Relaxed structures: AgCuAs2S2

Films of AgCuAs2S2 with (100) faces were cut to different thicknesses. Each has the bulk's composition, and bare surfaces. Indices refer to the conventional cell of the ordered crystal (Pmn21). The in-plane lattice was held at the bulk's, and all atoms relaxed.

The (100) surface of AgCuAs2S2 (Pmn21), 3.9 Å film, relaxed in PBE:
12
Lattice="11.8783 0 0 0 5.6922 0 0 0 14.9431" pbc="T T F"
S 4.536 3.833 6.237
S 10.734 4.746 6.457
As 2.596 4.92 6.535
As 8.799 3.567 6.642
Cu 0.621 3.628 7.22
Ag 6.53 4.921 7.205
Cu 11.257 0.782 7.723
Ag 5.349 2.075 7.738
As 3.08 0.721 8.301
As 9.283 2.074 8.408
S 1.145 1.9 8.486
S 7.343 0.986 8.706

The (100) surface of AgCuAs2S2 (Pmn21), 7.8 Å film, relaxed in PBE:
24
Lattice="11.8783 0 0 0 5.6922 0 0 0 18.8293" pbc="T T F"
S 4.52 3.799 6.236
As 2.613 4.963 6.345
As 8.999 3.514 6.469
S 10.792 4.878 6.583
Ag 6.723 4.76 6.942
Cu 0.694 3.662 7.148
As 2.997 0.727 8.276
S 7.126 1.123 8.322
S 0.955 1.828 8.369
As 9.208 2.037 8.411
Ag 4.924 2.558 8.385
Cu 10.941 0.304 8.568
Cu 0.938 3.15 10.262
As 2.671 4.883 10.418
Ag 6.955 5.404 10.444
S 4.752 3.969 10.507
S 10.923 4.674 10.46
As 8.881 3.573 10.553
Cu 11.184 0.815 11.681
Ag 5.155 1.914 11.887
S 1.086 2.032 12.246
As 2.879 0.668 12.361
As 9.265 2.117 12.484
S 7.358 0.953 12.593
